Relaxed structures: Cu2HgSnTe4

In Cu2HgSnTe4, one Hg atom in 4 was replaced by Ni or Se. All runs used one cell of 32 atoms, in which the atoms and the lattice relaxed.

Ni substituting for Hg in Cu2HgSnTe4 (I-42m), 1 in 4, relaxed in r2SCAN (doubtful: the k-mesh, or the interpolation on it, may be too coarse):
{"group": "I-4m2", "cell": {"a": 8.747, "c": 24.618}, "sites": [["Cu", "16j", 0.2419, 0.2453, 0.1226], ["Hg", "2b", 0, 0, 0.5], ["Hg", "2c", 0, 0.5, 0.25], ["Hg", "2d", 0, 0.5, 0.75], ["Ni", "2a", 0, 0, 0], ["Sn", "4e", 0, 0, 0.2542], ["Sn", "4f", 0, 0.5, 0.0023], ["Te", "8i", 0, 0.2221, 0.0638], ["Te", "8i", 0, 0.2442, 0.82], ["Te", "8i", 0, 0.2538, 0.3248], ["Te", "8i", 0, 0.2545, 0.571]]}

Ni substituting for Hg in Cu2HgSnTe4 (I-42m), 1 in 4, relaxed in PBEsol (doubtful: the k-mesh, or the interpolation on it, may be too coarse):
{"group": "I-4m2", "cell": {"a": 8.66, "c": 24.529}, "sites": [["Cu", "16j", 0.2424, 0.2456, 0.1225], ["Hg", "2b", 0, 0, 0.5], ["Hg", "2c", 0, 0.5, 0.25], ["Hg", "2d", 0, 0.5, 0.75], ["Ni", "2a", 0, 0, 0], ["Sn", "4e", 0, 0, 0.2542], ["Sn", "4f", 0, 0.5, 0.003], ["Te", "8i", 0, 0.2188, 0.0641], ["Te", "8i", 0, 0.2471, 0.8209], ["Te", "8i", 0, 0.2532, 0.5715], ["Te", "8i", 0, 0.2574, 0.3259]]}

Ni substituting for Hg in Cu2HgSnTe4 (I-42m), 1 in 4, relaxed in r2SCAN+rVV10 (doubtful: the k-mesh, or the interpolation on it, may be too coarse):
{"group": "I-4m2", "cell": {"a": 8.696, "c": 24.472}, "sites": [["Cu", "16j", 0.2419, 0.2453, 0.1225], ["Hg", "2b", 0, 0, 0.5], ["Hg", "2c", 0, 0.5, 0.25], ["Hg", "2d", 0, 0.5, 0.75], ["Ni", "2a", 0, 0, 0], ["Sn", "4e", 0, 0, 0.2543], ["Sn", "4f", 0, 0.5, 0.0025], ["Te", "8i", 0, 0.222, 0.0638], ["Te", "8i", 0, 0.2446, 0.8201], ["Te", "8i", 0, 0.2545, 0.5711], ["Te", "8i", 0, 0.2545, 0.325]]}

Ni substituting for Hg in Cu2HgSnTe4 (I-42m), 1 in 4, relaxed in HSE06:
{"group": "I-4m2", "cell": {"a": 8.746, "c": 24.705}, "sites": [["Cu", "16j", 0.2416, 0.2463, 0.1225], ["Hg", "2b", 0, 0, 0.5], ["Hg", "2c", 0, 0.5, 0.25], ["Hg", "2d", 0, 0.5, 0.75], ["Ni", "2a", 0, 0, 0], ["Sn", "4e", 0, 0, 0.2535], ["Sn", "4f", 0, 0.5, 0.002], ["Te", "8i", 0, 0.2265, 0.0623], ["Te", "8i", 0, 0.2437, 0.819], ["Te", "8i", 0, 0.2521, 0.3231], ["Te", "8i", 0, 0.2561, 0.5699]]}

Se substituting for Hg in Cu2HgSnTe4 (I-42m), 1 in 4, relaxed in r2SCAN (doubtful: the k-mesh, or the interpolation on it, may be too coarse):
32
Lattice="6.2911 -6.2911 0 -6.319 -6.319 -0.0562 -0.0698 -6.3608 -12.2926" pbc="T T T"
Sn -3.191 -15.754 -12.277
Hg -0.093 -12.656 -12.318
Sn -3.295 -9.568 -12.2
Te -4.844 -11.117 -10.568
Te 1.527 -11.036 -10.564
Te -1.646 -14.21 -10.497
Te -1.697 -7.969 -10.503
Cu -0.017 -15.793 -9.239
Cu -3.229 -12.581 -9.239
Cu 3.083 -12.59 -9.199
Cu -0.026 -9.481 -9.199
Te 1.509 -14.183 -7.915
Te -1.619 -11.055 -7.915
Te 4.687 -11.044 -7.882
Te 1.52 -7.877 -7.882
Sn 0.006 -12.557 -6.17
Hg -3.182 -9.454 -6.158
Sn -0.073 -6.346 -6.157
Hg 3.132 -9.431 -6.121
Te 1.544 -11.02 -4.377
Te -1.615 -7.888 -4.357
Te 4.746 -7.818 -4.396
Te 1.49 -4.783 -4.446
Cu 3.083 -6.298 -3.127
Cu -0.025 -3.19 -3.127
Cu -0.007 -9.436 -3.038
Cu -3.164 -6.28 -3.038
Te -1.719 -10.976 -1.873
Te -4.703 -7.991 -1.873
Te 1.601 -7.894 -1.719
Te -1.621 -4.671 -1.719
Se 5.774 -6.79 -0.434

Se substituting for Hg in Cu2HgSnTe4 (I-42m), 1 in 4, relaxed in PBEsol (doubtful: the k-mesh, or the interpolation on it, may be too coarse):
32
Lattice="6.22 -6.22 0 -6.2482 -6.2482 -0.045 -0.0586 -6.2786 -12.2371" pbc="T T T"
Sn -3.153 -15.575 -12.227
Hg -0.074 -12.496 -12.24
Sn -3.214 -9.415 -12.116
Te -4.809 -11.011 -10.529
Te 1.498 -10.924 -10.478
Te -1.599 -14.02 -10.429
Te -1.634 -7.836 -10.374
Cu -0.011 -15.615 -9.203
Cu -3.193 -12.433 -9.203
Cu 3.038 -12.44 -9.128
Cu -0.018 -9.384 -9.128
Te 1.497 -14.038 -7.885
Te -1.616 -10.925 -7.885
Te 4.628 -10.896 -7.864
Te 1.526 -7.794 -7.864
Sn 0.005 -12.417 -6.127
Hg -3.139 -9.341 -6.123
Hg 3.104 -9.318 -6.091
Sn -0.071 -6.273 -6.134
Te 4.68 -7.742 -4.356
Te 1.489 -4.712 -4.421
Te 1.547 -10.875 -4.337
Te -1.601 -7.803 -4.313
Cu 3.036 -6.23 -3.115
Cu -0.028 -3.165 -3.115
Cu 0.008 -9.315 -3.024
Cu -3.113 -6.194 -3.024
Te -1.674 -10.876 -1.906
Te -4.675 -7.876 -1.906
Te 1.571 -7.784 -1.716
Te -1.582 -4.63 -1.716
Se 5.703 -6.719 -0.441

Se substituting for Hg in Cu2HgSnTe4 (I-42m), 1 in 4, relaxed in r2SCAN+rVV10 (doubtful: the k-mesh, or the interpolation on it, may be too coarse):
32
Lattice="6.2473 -6.2473 0 -6.2811 -6.2811 -0.0493 -0.066 -6.3133 -12.2184" pbc="T T T"
Sn -3.173 -15.65 -12.191
Sn -3.27 -9.499 -12.109
Te -4.845 -11.074 -10.537
Te 1.508 -10.968 -10.495
Te -1.631 -14.108 -10.423
Te -1.683 -7.912 -10.408
Cu -0.014 -15.698 -9.188
Cu -3.221 -12.491 -9.188
Cu 3.056 -12.5 -9.132
Cu -0.024 -9.421 -9.132
Te 1.497 -14.096 -7.868
Te -1.62 -10.979 -7.868
Te 4.652 -10.959 -7.836
Te 1.517 -7.825 -7.836
Sn 0.001 -12.475 -6.132
Hg -3.158 -9.387 -6.108
Hg 3.117 -9.359 -6.077
Sn -0.077 -6.306 -6.121
Te 4.715 -7.762 -4.363
Te 1.482 -4.747 -4.422
Te 1.534 -10.942 -4.349
Te -1.606 -7.835 -4.317
Cu 3.065 -6.245 -3.108
Cu -0.016 -3.164 -3.108
Cu 0.003 -9.367 -3.011
Cu -3.138 -6.226 -3.011
Te -1.701 -10.899 -1.862
Te -4.67 -7.93 -1.862
Te 1.597 -7.832 -1.708
Te -1.603 -4.632 -1.708
Se 5.713 -6.763 -0.44
Hg -0.03 -6.259 -0.026

Se substituting for Hg in Cu2HgSnTe4 (I-42m), 1 in 4, relaxed in PBE0:
32
Lattice="6.2977 -6.2977 0 -6.3091 -6.3091 -0.0643 -0.0691 -6.3668 -12.3428" pbc="T T T"
Hg -0.07 -12.647 -12.372
Sn -3.189 -15.766 -12.306
Sn -3.308 -9.588 -12.28
Te -1.683 -7.962 -10.671
Te -1.645 -14.222 -10.591
Te -4.798 -11.077 -10.592
Te 1.532 -11.045 -10.617
Cu -0.007 -15.77 -9.273
Cu -3.193 -12.584 -9.273
Cu 3.122 -12.597 -9.255
Cu -0.019 -9.455 -9.255
Te 1.525 -14.163 -7.92
Te -1.586 -11.052 -7.92
Te 4.706 -11.054 -7.881
Te 1.523 -7.871 -7.881
Sn 0.018 -12.559 -6.203
Hg -3.183 -9.462 -6.189
Sn -0.065 -6.345 -6.188
Hg 3.137 -9.44 -6.138
Te 1.485 -4.795 -4.487
Te 1.535 -11.042 -4.422
Te -1.6 -7.879 -4.431
Te 4.758 -7.819 -4.44
Cu -0.01 -9.44 -3.062
Cu -3.161 -6.289 -3.062
Cu 3.077 -6.314 -3.133
Cu -0.035 -3.202 -3.133
Te -1.758 -10.942 -1.833
Te -4.663 -8.037 -1.833
Te 1.6 -7.912 -1.701
Te -1.633 -4.679 -1.701
Se 5.802 -6.775 -0.473

Se substituting for Hg in Cu2HgSnTe4 (I-42m), 1 in 4, relaxed in HSE06:
32
Lattice="6.3041 -6.3041 0 -6.316 -6.316 -0.0651 -0.0702 -6.3743 -12.3465" pbc="T T T"
Hg -0.07 -12.66 -12.374
Sn -3.193 -15.783 -12.314
Sn -3.311 -9.597 -12.284
Te -1.685 -7.971 -10.67
Te -1.647 -14.236 -10.591
Te -4.802 -11.087 -10.591
Te 1.534 -11.056 -10.619
Cu -0.009 -15.787 -9.275
Cu -3.198 -12.599 -9.275
Cu 3.124 -12.611 -9.258
Cu -0.021 -9.466 -9.258
Te 1.526 -14.181 -7.927
Te -1.591 -11.064 -7.927
Te 4.71 -11.067 -7.886
Te 1.523 -7.88 -7.886
Sn 0.019 -12.571 -6.206
Hg -3.188 -9.473 -6.192
Sn -0.067 -6.353 -6.189
Hg 3.139 -9.45 -6.141
Te 1.486 -4.8 -4.486
Te 1.537 -11.053 -4.421
Te -1.605 -7.891 -4.429
Te 4.762 -7.828 -4.441
Cu -0.011 -9.451 -3.063
Cu -3.166 -6.297 -3.063
Cu 3.08 -6.322 -3.135
Cu -0.037 -3.205 -3.135
Te -1.758 -10.958 -1.838
Te -4.673 -8.044 -1.838
Te 1.6 -7.92 -1.704
Te -1.635 -4.686 -1.704
Se 5.81 -6.779 -0.47
